Relaxed structures: GeSi5

In GeSi5, every Ge atom was replaced by C or Sn. Each began in the structure of GeSi5, and the atoms and the lattice relaxed within its symmetry.

GeSi5 (Cmc21), relaxed in PBE (VASP):
{"group": "Cmc2_1", "cell": {"a": 3.883, "b": 10.828, "c": 12.817}, "sites": [["Ge", "4a", 0, 0.0323, 0.0925], ["Si", "4a", 0, 0.0258, 0.4078], ["Si", "4a", 0, 0.2388, 0.4443], ["Si", "4a", 0, 0.2485, 0.0524], ["Si", "4a", 0, 0.4256, 0.3437], ["Si", "4a", 0, 0.428, 0.1592]]}

GeSi5 (Cmc21), relaxed in rSCAN (VASP):
{"group": "Cmc2_1", "cell": {"a": 3.852, "b": 10.767, "c": 12.725}, "sites": [["Ge", "4a", 0, 0.0327, 0.0925], ["Si", "4a", 0, 0.0256, 0.4081], ["Si", "4a", 0, 0.2385, 0.4441], ["Si", "4a", 0, 0.2483, 0.0528], ["Si", "4a", 0, 0.4255, 0.3435], ["Si", "4a", 0, 0.4286, 0.159]]}

GeSi5 (Cmc21), relaxed in LDA (CP2K):
{"group": "Cmc2_1", "cell": {"a": 3.813, "b": 10.686, "c": 12.598}, "sites": [["Ge", "4a", 0, 0.0322, 0.0926], ["Si", "4a", 0, 0.0266, 0.4081], ["Si", "4a", 0, 0.2395, 0.4439], ["Si", "4a", 0, 0.2475, 0.0532], ["Si", "4a", 0, 0.4261, 0.3435], ["Si", "4a", 0, 0.4283, 0.1588]]}

CSi5 (Cmc21), relaxed in PBE (VASP):
{"group": "Cmc2_1", "cell": {"a": 3.532, "b": 10.07, "c": 12.174}, "sites": [["C", "4a", 0, 0.0125, 0.0859], ["Si", "4a", 0, 0.0366, 0.4294], ["Si", "4a", 0, 0.2057, 0.0656], ["Si", "4a", 0, 0.2623, 0.4454], ["Si", "4a", 0, 0.4336, 0.1401], ["Si", "4a", 0, 0.4462, 0.3336]]}

SnSi5 (Cmc21), relaxed in rSCAN (VASP):
{"group": "Cmc2_1", "cell": {"a": 3.948, "b": 11.044, "c": 13.029}, "sites": [["Si", "4a", 0, 0.0166, 0.4031], ["Si", "4a", 0, 0.2258, 0.4412], ["Si", "4a", 0, 0.2659, 0.0463], ["Si", "4a", 0, 0.4152, 0.3461], ["Si", "4a", 0, 0.4244, 0.1659], ["Sn", "4a", 0, 0.0434, 0.0974]]}

SnSi5 (Cmc21), held on the lattice of GeSi5, relaxed in PBE (VASP):
{"group": "Cmc2_1", "cell": {"a": 3.883, "b": 10.825, "c": 12.818}, "sites": [["Si", "4a", 0, 0.01, 0.4041], ["Si", "4a", 0, 0.2201, 0.4381], ["Si", "4a", 0, 0.2729, 0.0436], ["Si", "4a", 0, 0.4098, 0.346], ["Si", "4a", 0, 0.4276, 0.1669], ["Sn", "4a", 0, 0.0514, 0.1014]]}

SnSi5 (Cmc21), held on the lattice of GeSi5, relaxed in LDA (CP2K):
{"group": "Cmc2_1", "cell": {"a": 3.814, "b": 10.684, "c": 12.602}, "sites": [["Si", "4a", 0, 0.0083, 0.4057], ["Si", "4a", 0, 0.219, 0.4369], ["Si", "4a", 0, 0.2734, 0.0437], ["Si", "4a", 0, 0.409, 0.3454], ["Si", "4a", 0, 0.4301, 0.1658], ["Sn", "4a", 0, 0.0537, 0.1025]]}
